CdVO3 (Cmcm)

This crystal was derived from MgVO3 (Cmc21) by replacing Mg by Cd.

How was it computed?
Structure relaxed by r2SCAN in the program VASP. Also run on that structure: the hybrid PBE0 (VASP). Relaxed separately: PBEsol (VASP).

Computing times, on virtual CPUs of a shared AMD EPYC server
Method | k-points | One run
r2SCAN (VASP) | 5×5×5 | not given
r2SCAN (GPAW) | 5×5×5 | 17 min on 8 CPUs
PBEsol (VASP) | 5×5×5 | not given
r2SCAN+rVV10 (VASP) | 5×5×5 | not given
PBE0 (VASP) | 3×3×3 | not given
One run is the wall time to compute the 10-atom cell from scratch, at fixed geometry with those k-points, plus any analysis of its bands, orbitals and charges, which differs between methods.

The spins were started parallel, and another order may lie lower.

Where are the atoms?
The crystal is orthorhombic (Cmcm). Its primitive cell in JSON:
{"lattice_angstrom": [[2.7673, -5.5435, 0.0], [2.7673, 5.5435, 0.0], [0.0, 0.0, 5.3113]], "species": ["O", "O", "O", "O", "O", "O", "Cd", "Cd", "V", "V"], "fractional": [[0.2226, 0.2226, 0.2628], [0.7774, 0.7774, 0.7628], [0.7774, 0.7774, 0.2628], [0.2226, 0.2226, 0.7628], [0.7871, 0.2129, 0.0128], [0.2129, 0.7871, 0.5128], [0.5951, 0.4049, 0.0128], [0.4049, 0.5951, 0.5128], [0.9372, 0.0628, 0.0128], [0.0628, 0.9372, 0.5128]]}

What does the calculation predict?
Property | r2SCAN | PBE0 | PBEsol
Band gap (eV) | 1.06 | 3.82 | 0.03
Formation energy (eV/atom) | −2.120 | n/a | −1.894
Spin moment per atom (μB) | 0.20 | 0.20 | 0.20
Volume per atom (Å³) | 16.30 | n/a | 16.12

In r2SCAN the valence edge is mainly V d; the conduction edge is mainly V d and Cd s.

What has been measured?
A sample of this composition has been made, with a cell that fits Pnma (Belik et al., 2006).

What is known of its stability?
At 0 K, the machine-learned potential MACE-MPA-0 finds no imaginary vibration in a supercell of 80 atoms.